Computed properties of W4Al3InO16 (P-1)

This crystal was derived from WAlO4 (C2/m) by rearranging the Al and W atoms into a pattern of space group Cc, then replacing 25% of the Al by In in an ordered pattern.

Method
Structure relaxed by r2SCAN in the program VASP. Relaxed separately: the machine-learned potential CHGNet 0.3.0.

Computing times, on virtual CPUs of a shared Intel Xeon server
Method | k-points | One run
r2SCAN (VASP) | 6×6×6 | 9 min on 16 CPUs
CHGNet 0.3.0 | n/a | 1 s on 1 CPU
One run is the wall time to compute the 24-atom cell from scratch, at fixed geometry with those k-points, plus any analysis of its bands, orbitals and charges, which differs between methods.

The density of states is a broadened average over interpolated bands, and can be 20% or more from the value at the Fermi level itself.

Structure
data_W4Al3InO16
_symmetry_space_group_name_H-M 'P-1'
_symmetry_Int_Tables_number 2
_cell_length_a 6.013
_cell_length_b 7.133
_cell_length_c 7.185
_cell_angle_alpha 79.49
_cell_angle_beta 65.52
_cell_angle_gamma 65.66
loop_
_atom_site_label
_atom_site_fract_x
_atom_site_fract_y
_atom_site_fract_z
O1 0.3436 0.3209 0.5051
O2 0.6469 0.1968 0.0052
O3 0.1525 0.1936 0.9871
O4 0.1669 0.6945 0.497
O5 0.6578 0.4981 0.1901
O6 0.3239 0.0131 0.2939
O7 0.1175 0.0029 0.7104
O8 0.1583 0.4934 0.1973
In1 0.5 0 0.5
Al1 0.5 0.5 0
W1 0 0.5 0
W2 0 0 0.5
Al2 0.5 0.5 0.5
W3 0.5 0 0
W4 0 0.5 0.5
Al3 0 0 0

Properties
Method | Formation energy (eV/atom) | Volume per atom (Å³) | Bulk modulus (GPa) | Density of states within 0.4 eV of E_F (states/eV per atom)
r2SCAN | −2.424 | 10.65 | n/a | 0.43
CHGNet 0.3.0 | n/a | 11.23 | 178 | n/a

It has no band gap in r2SCAN, and the states at the Fermi level are mainly W d.

Stability
At 0 K, CHGNet 0.3.0 finds no imaginary vibration in a supercell of 48 atoms. Its r2SCAN energy of mixing from WAlO4 and WInO4 in the I41/a structure is +28 meV/atom.